Relaxed structures: Al4As3Sb

Hydrostatic pressure was applied to Al4As3Sb. The atoms and the lattice relaxed at each pressure.

Al4As3Sb (R3m), at 2 GPa, relaxed in PBE (VASP):
{"group": "R3m", "cell": {"a": 4.098, "c": 40.238}, "sites": [["Al", "3a", 0, 0, 0.2514], ["Al", "3a", 0, 0, 0.5044], ["Al", "3a", 0, 0, 0.7459], ["Al", "3a", 0, 0, 0.9987], ["As", "3a", 0, 0, 0.0599], ["As", "3a", 0, 0, 0.3126], ["As", "3a", 0, 0, 0.5655], ["Sb", "3a", 0, 0, 0.8118]]}

Al4As3Sb (R3m), at 4 GPa, relaxed in PBE (VASP):
{"group": "R3m", "cell": {"a": 4.061, "c": 39.887}, "sites": [["Al", "3a", 0, 0, 0.2514], ["Al", "3a", 0, 0, 0.5045], ["Al", "3a", 0, 0, 0.7458], ["Al", "3a", 0, 0, 0.9986], ["As", "3a", 0, 0, 0.0599], ["As", "3a", 0, 0, 0.3126], ["As", "3a", 0, 0, 0.5656], ["Sb", "3a", 0, 0, 0.8116]]}

Al4As3Sb (R3m), at 8 GPa, relaxed in PBE (VASP):
{"group": "R3m", "cell": {"a": 3.998, "c": 39.288}, "sites": [["Al", "3a", 0, 0, 0.2514], ["Al", "3a", 0, 0, 0.5047], ["Al", "3a", 0, 0, 0.7456], ["Al", "3a", 0, 0, 0.9986], ["As", "3a", 0, 0, 0.0599], ["As", "3a", 0, 0, 0.3127], ["As", "3a", 0, 0, 0.5657], ["Sb", "3a", 0, 0, 0.8114]]}
